Relaxed structures: ScInN2

In ScInN2, a fraction x of the In atoms was replaced by Ga. Every composition used one cell of 12 atoms with 3 of these sites, and the atoms and the lattice relaxed.

ScGaN2 (P2/m), relaxed in PBEsol (ABINIT):
{"group": "P2/m", "cell": {"a": 5.301, "b": 3.09, "c": 7.57, "beta": 91.19}, "sites": [["Ga", "1a", 0, 0, 0], ["Ga", "2n", 0.1697, 0.5, 0.6714], ["N", "1c", 0, 0, 0.5], ["N", "1h", 0.5, 0.5, 0.5], ["N", "2m", 0.3253, 0, 0.8302], ["N", "2n", 0.1565, 0.5, 0.1628], ["Sc", "1e", 0.5, 0.5, 0], ["Sc", "2m", 0.3232, 0, 0.336]]}
